Relaxed structures: BaZn3Ga

In BaZn3Ga, a fraction x of the Zn atoms was replaced by Ag. Every composition used one cell of 5 atoms with 3 of these sites, and the atoms and the lattice relaxed.

BaZn3Ga (I4mm), relaxed in AM05 (VASP):
{"group": "I4mm", "cell": {"a": 4.505, "c": 10.489}, "sites": [["Ba", "2a", 0, 0, 0.9986], ["Ga", "2a", 0, 0, 0.3753], ["Zn", "2a", 0, 0, 0.6244], ["Zn", "4b", 0, 0.5, 0.2516]]}

BaZn3Ga (I4mm), relaxed in OFR2 (VASP):
{"group": "I4mm", "cell": {"a": 4.478, "c": 10.585}, "sites": [["Ba", "2a", 0, 0, 0.999], ["Ga", "2a", 0, 0, 0.3743], ["Zn", "2a", 0, 0, 0.6251], ["Zn", "4b", 0, 0.5, 0.2516]]}

BaZn3Ga (I4mm), relaxed in r2SCAN+D3(BJ) (our DFT code):
{"group": "I4mm", "cell": {"a": 4.486, "c": 10.635}, "sites": [["Ba", "2a", 0, 0, 0.9991], ["Ga", "2a", 0, 0, 0.3737], ["Zn", "2a", 0, 0, 0.6252], ["Zn", "4b", 0, 0.5, 0.2517]]}

BaZn3Ga (I4mm), relaxed in HSEsol (our DFT code):
{"group": "I4mm", "cell": {"a": 4.488, "c": 10.748}, "sites": [["Ba", "2a", 0, 0, 0.9987], ["Ga", "2a", 0, 0, 0.3744], ["Zn", "2a", 0, 0, 0.6226], ["Zn", "4b", 0, 0.5, 0.2529]]}

BaZn3Ga (I4mm), relaxed in HSE06 (our DFT code):
{"group": "I4mm", "cell": {"a": 4.561, "c": 10.908}, "sites": [["Ba", "2a", 0, 0, 0.9987], ["Ga", "2a", 0, 0, 0.3742], ["Zn", "2a", 0, 0, 0.6221], ["Zn", "4b", 0, 0.5, 0.2532]]}

BaZn2AgGa (I4mm), relaxed in PBEsol (our DFT code) (doubtful: two programs disagree under PBEsol):
{"group": "I4mm", "cell": {"a": 4.55, "c": 10.522}, "sites": [["Ag", "2a", 0, 0, 0.6239], ["Ba", "2a", 0, 0, 0.9969], ["Ga", "2a", 0, 0, 0.3697], ["Zn", "4b", 0, 0.5, 0.2555]]}

BaZn2AgGa (I4mm), relaxed in AM05 (VASP):
{"group": "I4mm", "cell": {"a": 4.561, "c": 10.545}, "sites": [["Ag", "2a", 0, 0, 0.6238], ["Ba", "2a", 0, 0, 0.9966], ["Ga", "2a", 0, 0, 0.3695], ["Zn", "4b", 0, 0.5, 0.2558]]}

BaZn2AgGa (I4mm), relaxed in OFR2 (VASP):
{"group": "I4mm", "cell": {"a": 4.546, "c": 10.601}, "sites": [["Ag", "2a", 0, 0, 0.624], ["Ba", "2a", 0, 0, 0.9971], ["Ga", "2a", 0, 0, 0.3683], ["Zn", "4b", 0, 0.5, 0.2561]]}

BaZn2AgGa (I4mm), relaxed in r2SCAN+D3(BJ) (our DFT code):
{"group": "I4mm", "cell": {"a": 4.547, "c": 10.681}, "sites": [["Ag", "2a", 0, 0, 0.6237], ["Ba", "2a", 0, 0, 0.9972], ["Ga", "2a", 0, 0, 0.3671], ["Zn", "4b", 0, 0.5, 0.2568]]}

BaZn2AgGa (I4mm), relaxed in HSEsol (our DFT code):
{"group": "I4mm", "cell": {"a": 4.583, "c": 10.572}, "sites": [["Ag", "2a", 0, 0, 0.6229], ["Ba", "2a", 0, 0, 0.996], ["Ga", "2a", 0, 0, 0.3688], ["Zn", "4b", 0, 0.5, 0.2569]]}

BaZn2AgGa (I4mm), relaxed in HSE06 (our DFT code):
{"group": "I4mm", "cell": {"a": 4.647, "c": 10.791}, "sites": [["Ag", "2a", 0, 0, 0.6222], ["Ba", "2a", 0, 0, 0.9956], ["Ga", "2a", 0, 0, 0.3687], ["Zn", "4b", 0, 0.5, 0.2575]]}

BaZnAg2Ga (I4mm), relaxed in PBEsol (our DFT code):
{"group": "I4mm", "cell": {"a": 4.77, "c": 9.87}, "sites": [["Ag", "4b", 0, 0.5, 0.2523], ["Ba", "2a", 0, 0, 0.0003], ["Ga", "2a", 0, 0, 0.3662], ["Zn", "2a", 0, 0, 0.6305]]}

BaZnAg2Ga (I4mm), relaxed in AM05 (VASP):
{"group": "I4mm", "cell": {"a": 4.786, "c": 9.874}, "sites": [["Ag", "4b", 0, 0.5, 0.2526], ["Ba", "2a", 0, 0, 0.0003], ["Ga", "2a", 0, 0, 0.3655], ["Zn", "2a", 0, 0, 0.6306]]}

BaZnAg2Ga (I4mm), relaxed in r2SCAN+D3(BJ) (our DFT code):
{"group": "I4mm", "cell": {"a": 4.809, "c": 9.847}, "sites": [["Ag", "4b", 0, 0.5, 0.2524], ["Ba", "2a", 0, 0, 0.0001], ["Ga", "2a", 0, 0, 0.3661], ["Zn", "2a", 0, 0, 0.6304]]}

BaZnAg2Ga (I4mm), relaxed in HSE06 (our DFT code):
{"group": "I4mm", "cell": {"a": 4.898, "c": 10.018}, "sites": [["Ag", "4b", 0, 0.5, 0.2541], ["Ba", "2a", 0, 0, 0], ["Ga", "2a", 0, 0, 0.363], ["Zn", "2a", 0, 0, 0.6302]]}

BaAg3Ga (I4mm), relaxed in AM05 (VASP):
{"group": "I4mm", "cell": {"a": 4.805, "c": 10.097}, "sites": [["Ag", "2a", 0, 0, 0.6179], ["Ag", "4b", 0, 0.5, 0.2597], ["Ba", "2a", 0, 0, 0.0032], ["Ga", "2a", 0, 0, 0.361]]}

BaAg3Ga (I4mm), relaxed in OFR2 (VASP):
{"group": "I4mm", "cell": {"a": 4.803, "c": 10.08}, "sites": [["Ag", "2a", 0, 0, 0.6178], ["Ag", "4b", 0, 0.5, 0.26], ["Ba", "2a", 0, 0, 0.0032], ["Ga", "2a", 0, 0, 0.3606]]}

BaAg3Ga (I4mm), relaxed in r2SCAN+D3(BJ) (our DFT code):
{"group": "I4mm", "cell": {"a": 4.842, "c": 10.041}, "sites": [["Ag", "2a", 0, 0, 0.6179], ["Ag", "4b", 0, 0.5, 0.2607], ["Ba", "2a", 0, 0, 0.0032], ["Ga", "2a", 0, 0, 0.3591]]}

BaAg3Ga (I4mm), relaxed in HSE06 (our DFT code):
{"group": "I4mm", "cell": {"a": 4.969, "c": 10.046}, "sites": [["Ag", "2a", 0, 0, 0.6188], ["Ag", "4b", 0, 0.5, 0.2622], ["Ba", "2a", 0, 0, 0.0033], ["Ga", "2a", 0, 0, 0.3549]]}
